Computed properties of Sn4Se7S (R3m)

Sn4Se7S was built from SnS2 (Fd-3m) by replacing 87.5% of the S by Se in an ordered pattern.

PBEsol: plane-wave DFT, gave the structure
PET-OMat-S: machine-learned potential, relaxed for itself
r2SCAN: meta-GGA DFT, at the PBEsol geometry

Computing times, on virtual CPUs of a shared Intel Xeon (Granite Rapids) server
Method | k-points | One run
PBEsol | 5×5×5 | 2.6 min on 1 CPU
r2SCAN | 5×5×5 | 2 min on 1 CPU
PET-OMat-S | n/a | under 1 s on 1 CPU
One run is the wall time to compute the 12-atom cell from scratch, at fixed geometry with those k-points, plus any analysis of its bands, orbitals and charges, which differs between methods.

The formation energy's elemental references include the S8 molecule.

The crystal is trigonal (R3m). Its primitive cell in POSCAR format:
Sn4Se7S
1.0
0.0438 5.4064 5.4064
5.4064 0.0438 5.4064
5.4064 5.4064 0.0438
Se S Sn
7 1 4
Direct
0.8806 0.3742 0.3742
0.3742 0.8806 0.3742
0.3742 0.3742 0.8806
0.3751 0.3751 0.3751
0.3701 0.8778 0.8778
0.8778 0.3701 0.8778
0.8778 0.8778 0.3701
0.8676 0.8676 0.8676
0.1236 0.6266 0.6266
0.6266 0.1236 0.6266
0.6266 0.6266 0.1236
0.6259 0.6259 0.6259

At 0 K, PET-OMat-S finds no imaginary vibration at the zone centre.

Property | PBEsol | PET-OMat-S | r2SCAN
Band gap (eV) | 0.18 | n/a | 0.53
Formation energy (eV/atom) | −0.354 | −0.348 | n/a
Volume per atom (Å³) | 26.02 | 27.36 | n/a
Bulk modulus (GPa) | n/a | 32 | n/a